Relaxed structures: PtPdSi2

The amount of Co in PtPdSi2 was varied, by putting it in place of one Pd atom in cells of 32 and 16 atoms. In each cell the atoms and the lattice relaxed.

Co substituting for Pd in PtPdSi2 (Pmn21), 12.5% Co, relaxed in r2SCAN (VASP):
32
Lattice="0 5.5463 6.0018 0 -5.5303 5.987 7.0986 -5.5383 -0.0074" pbc="T T T"
Si 3.554 -3.178 0.48
Pd 1.743 -1.387 1.169
Pt 5.336 -4.148 1.866
Si 0 -0.277 2.596
Si 1.778 -2.351 3.468
Si 5.369 -2.418 3.511
Pd 3.532 -4.154 4.15
Co 0 1.394 4.184
Pt 3.527 -6.925 4.817
Pt 0 -1.354 4.826
Pt 3.572 -1.387 4.825
Pt 0 4.137 4.845
Si 1.768 -5.151 5.528
Si 5.4 -5.094 5.452
Si 1.699 0.444 5.46
Si 5.33 0.387 5.535
Si 0 2.268 6.362
Si 0 -3.16 6.468
Si 3.545 -3.17 6.475
Pd 5.323 -6.898 7.125
Pd 1.776 -1.359 7.133
Pd 5.356 -1.379 7.163
Pt 5.333 -4.141 7.821
Pt 1.765 1.397 7.828
Pt 1.762 -4.14 7.861
Si 3.554 -5.917 8.501
Si 0 -0.371 8.514
Si 3.544 -0.378 8.508
Si 1.73 -2.41 9.505
Si 5.32 -2.343 9.462
Pd 3.566 -4.146 10.144
Pd 0 1.407 10.151

Co substituting for Pd in PtPdSi2 (Pmn21), 12.5% Co, relaxed in PBEsol (VASP):
32
Lattice="0 5.5149 5.9586 0 -5.5 5.9448 7.0854 -5.5075 -0.0069" pbc="T T T"
Si 3.545 -3.157 0.488
Pd 1.734 -1.395 1.15
Pt 5.323 -4.142 1.862
Si 0 -0.287 2.568
Si 5.363 -2.408 3.501
Si 1.775 -2.339 3.454
Pd 3.523 -4.114 4.109
Co 0 1.401 4.142
Pt 3.521 -6.869 4.796
Pt 3.564 -1.361 4.803
Pt 0 -1.338 4.806
Pt 0 4.141 4.823
Si 5.384 -5.066 5.399
Si 1.701 0.441 5.405
Si 1.765 -5.116 5.478
Si 5.32 0.391 5.485
Si 0 2.263 6.326
Si 3.54 -3.15 6.44
Si 0 -3.142 6.438
Pd 5.312 -6.876 7.065
Pd 1.773 -1.368 7.072
Pd 5.351 -1.388 7.102
Pt 1.762 -4.134 7.814
Pt 5.325 -4.134 7.774
Pt 1.761 1.373 7.781
Si 3.548 -5.891 8.429
Si 0 -0.377 8.442
Si 3.537 -0.383 8.435
Si 5.311 -2.332 9.406
Si 1.723 -2.401 9.452
Pd 3.562 -4.107 10.061
Pd 0 1.414 10.067

Co substituting for Pd in PtPdSi2 (Pmn21), 25% Co, relaxed in r2SCAN (VASP):
16
Lattice="-3.5268 5.5095 0.015 -3.5268 -5.5095 -0.015 3.5268 0.0162 5.9759" pbc="T T T"
Si -3.527 2.266 0.375
Si -3.527 -3.154 0.48
Pd -5.326 -1.363 1.15
Pd -1.727 -1.363 1.15
Pt -1.763 -4.128 1.845
Pt -1.764 1.381 1.86
Si -3.527 -0.391 2.5
Si 0 -0.278 2.584
Si -1.806 -2.399 3.49
Si -1.72 3.11 3.505
Pd -3.527 1.385 4.155
Co 0 1.395 4.17
Pt 0 -1.36 4.806
Pt 0 4.138 4.821
Si -1.679 0.445 5.458
Si 1.679 0.445 5.458

Co substituting for Pd in PtPdSi2 (Pmn21), 25% Co, relaxed in PBEsol (VASP):
16
Lattice="-3.5186 5.4812 0.0143 -3.5186 -5.4812 -0.0143 3.5186 0.0154 5.9351" pbc="T T T"
Si -3.519 2.265 0.381
Si -3.519 -3.137 0.49
Pd -5.318 -1.372 1.134
Pd -1.719 -1.372 1.134
Pt -1.757 -4.122 1.839
Pt -1.761 1.359 1.853
Si -3.519 -0.395 2.471
Si 0 -0.289 2.559
Si -1.809 -2.391 3.479
Si -1.71 3.09 3.494
Pd -3.519 1.395 4.114
Co 0 1.403 4.129
Pt 0 -1.347 4.786
Pt 0 4.149 4.803
Si -1.677 0.443 5.408
Si 1.677 0.443 5.408
